Crystal record: RbLi2F3 (I4/mmm)

The starting structure is a calculated one from the Alexandria database (agm002156252).

How was it computed?
We optimised the atoms and lattice with plane-wave r2SCAN in our DFT code, keeping the symmetry. We then ran G0W0@HSE06 (VASP) on the result. For comparison we relaxed it with PBEsol (our DFT code).

Computing times, on virtual CPUs of a shared Intel Xeon server
Method | k-points | One run
r2SCAN (our DFT code) | 7×7×7 | 33 s on 1 CPU
PBEsol (our DFT code) | 7×7×7 | 29 s on 1 CPU
r2SCAN-L (VASP) | 7×7×7 | not given
r2SCAN+D3(BJ) (our DFT code) | 7×7×7 | 23 s on 1 CPU
DD-r2SCANH (VASP) | 4×4×4 | not given
HSE06 (our DFT code) | 4×4×4 | 56 s on 1 CPU
G0W0@HSE06 (VASP) | 4×4×4 | not given
evGW@r2SCAN (VASP) | 4×4×4 | not given
RPA@r2SCAN (VASP) | n/a | not given
G0W0+BSE (VASP) | 5×5×5 | not given
One run is the wall time to compute the 6-atom cell from scratch, at fixed geometry with those k-points, plus any analysis of its bands, orbitals and charges, which differs between methods. One run of DD-r2SCANH (VASP) leaves out the run for its permittivity. Semilocal runs correct the energies, forces and stresses of HSE06 (our DFT code) for a coarse k-mesh, and a single run's time leaves them out. The time of a method with +BSE in its name includes its semilocal bands and screening, but not the run whose gap it borrows. The RPA's time for a cell covers about twenty starts of its program, on the primitive cell and several k-meshes, which count as one run.

The G0W0@HSE06 gap is rough, as its basis and k-mesh aren't fully converged.

Where are the atoms?
The crystal is tetragonal (I4/mmm). Its primitive cell in POSCAR format:
RbLi2F3
1.0
0 -3.8574 0
-3.8574 0 0
1.9287 -1.9287 -4.8876
Li F Rb
2 3 1
Direct
0.3077 0.6923 0.3847
0.6923 0.3077 0.6153
0.5 0.5 0
0.75 0.75 0.5
0.25 0.25 0.5
0 0 0

What is known of its stability?
At 0 K, r2SCAN finds no imaginary vibration at the zone centre, though local-orbital PBEsol in the program SIESTA finds it unstable against strain. The RPA's numerical error is about 5 meV per atom in a crystal with a clear gap and 15 in one without, or at times three times that, so it doesn't resolve smaller differences. In RPA@r2SCAN (VASP), at the r2SCAN geometry, this crystal's formation energy from the elements is −3.051 eV/atom.

What does the calculation predict?
Band gap (eV): r2SCAN gives 8.24, G0W0@HSE06 gives 11.93, PBEsol gives 7.10
Formation energy (eV/atom): r2SCAN gives −3.056, PBEsol gives −2.844
Volume per atom (Å³): r2SCAN gives 12.12, PBEsol gives 12.15
Mean static permittivity: r2SCAN gives 7.6, PBEsol gives 8.6
Bulk modulus (GPa): PBEsol gives 49
Harmonic-mean electron mass (m_e): r2SCAN gives 0.571, PBEsol gives 0.562

In r2SCAN the gap is indirect; the valence edge is mainly F p; the conduction edge is mainly Rb s, Li s and F s. evGW@r2SCAN tends to overestimate gaps. The self-consistent evGW@r2SCAN in the program VASP gives a band gap of 12.72 eV. Excitons were added by the Bethe-Salpeter equation (G0W0+BSE, in VASP), on PBEsol bands moved rigidly to the gap of G0W0@HSE06. In tests, such excitons' binding energies lay up to 35% above those of published calculations. The ions are held still. In a polar crystal their screening weakens the real binding, at times severalfold if it is well under 1 eV. The equation's k-mesh and limited bands can put its refractive index 5% off, or 10% near the absorption edge. Too narrow a borrowed gap puts the excitons too low by as much, and an index too high. In G0W0+BSE, the lowest direct exciton's binding energy is 1.60 eV, the lowest bright exciton's energy is 10.50 eV and the mean refractive index at 589 nm is 1.46. The binding energy counts from the smallest direct gap, and that exciton is bright. The cohesive energies that follow leave out zero-point motion and spin-orbit coupling. Auxiliary-field quantum Monte Carlo (AFQMC, in our DFT code with VASP) gives a cohesive energy of 4.22 ± 0.05 eV/atom at the r2SCAN geometry, while PBEsol gives 4.22, r2SCAN gives 4.13, Hartree-Fock gives 3.04 and the RPA on Hartree-Fock's orbitals gives 3.97.